Relaxed structures: SrCaRhGa

The outermost plane of Ga on both faces of a (11-20) film of SrCaRhGa was replaced by Al, In or Sn. The film has 20 atoms in its cell. They relaxed, at the in-plane lattice that an earlier step gave it.

A (11-20) film of SrCaRhGa, about 11 Å thick (on the ordered crystal's own axes), relaxed in PBEsol:
20
Lattice="7.951 -0.0003 0 -2.2777 7.0106 0 0 0 21.5112" pbc="T T F"
Sr 6.685 3.315 6.419
Ga 3.93 5.311 6.422
Rh 5.49 0.581 6.746
Ca 3.086 2.205 6.748
Rh 4.462 4.078 8.501
Sr 5.628 6.989 8.573
Ca 1.952 5.841 8.678
Ga 5.235 1.756 8.786
Rh 5.679 0.41 10.756
Ca 3.035 2.275 10.756
Sr -1.036 3.546 10.756
Ga 4.137 5.074 10.756
Ga 5.235 1.756 12.725
Ca 1.952 5.841 12.833
Sr 5.628 6.989 12.938
Rh 4.462 4.078 13.01
Rh 5.49 0.581 14.765
Ca 3.086 2.205 14.763
Sr 6.685 3.315 15.092
Ga 3.93 5.311 15.09

A (11-20) film of SrCaRhGa, about 11 Å thick (on the ordered crystal's own axes), with Al for the outermost Ga, relaxed in PBEsol:
20
Lattice="7.951 -0.0003 0 -2.2777 7.0106 0 0 0 21.6735" pbc="T T F"
Sr 6.714 3.3 6.507
Al 3.912 5.327 6.508
Rh 5.496 0.582 6.837
Ca 3.087 2.164 6.83
Rh 4.452 4.089 8.552
Sr 5.635 6.991 8.677
Ca 1.938 5.851 8.788
Ga 5.237 1.766 8.876
Rh 5.684 0.414 10.837
Ca 3.023 2.276 10.837
Sr -1.032 3.556 10.837
Ga 4.134 5.067 10.837
Ga 5.237 1.766 12.797
Ca 1.938 5.851 12.885
Sr 5.635 6.991 12.997
Rh 4.452 4.089 13.121
Rh 5.496 0.582 14.837
Ca 3.087 2.164 14.843
Sr 6.714 3.3 15.166
Al 3.912 5.327 15.166

A (11-20) film of SrCaRhGa, about 11 Å thick (on the ordered crystal's own axes), with In for the outermost Ga, relaxed in PBEsol:
20
Lattice="7.951 -0.0003 0 -2.2777 7.0106 0 0 0 21.6735" pbc="T T F"
In 3.884 5.272 6.188
Sr 6.722 3.308 6.483
Rh 5.483 0.682 6.828
Ca 3.096 2.14 6.809
Rh 4.447 4.068 8.599
Sr 5.609 6.962 8.624
Ca 1.979 5.851 8.74
Ga 5.246 1.782 8.899
Rh 5.698 0.408 10.837
Ca 3.027 2.277 10.837
Sr -1.034 3.577 10.837
Ga 4.129 5.064 10.837
Ga 5.246 1.782 12.774
Ca 1.979 5.851 12.934
Sr 5.609 6.962 13.049
Rh 4.447 4.068 13.074
Rh 5.483 0.682 14.846
Ca 3.096 2.14 14.865
Sr 6.722 3.308 15.19
In 3.884 5.272 15.485

A (11-20) film of SrCaRhGa, about 11 Å thick (on the ordered crystal's own axes), with Sn for the outermost Ga, relaxed in PBEsol:
20
Lattice="7.951 -0.0003 0 -2.2777 7.0106 0 0 0 21.6735" pbc="T T F"
Sn 3.819 5.246 6.186
Sr 6.668 3.358 6.451
Rh 5.473 0.651 6.824
Ca 3.1 2.18 6.799
Rh 4.463 4.069 8.569
Sr 5.6 6.946 8.598
Ca 2 5.853 8.76
Ga 5.27 1.788 8.889
Rh 5.722 0.402 10.837
Ca 3.086 2.277 10.837
Sr -1.016 3.539 10.837
Ga 4.174 5.054 10.837
Ga 5.27 1.788 12.784
Ca 2 5.853 12.914
Rh 4.463 4.069 13.104
Sr 5.6 6.946 13.075
Rh 5.473 0.651 14.849
Ca 3.1 2.18 14.874
Sr 6.668 3.358 15.223
Sn 3.819 5.246 15.488
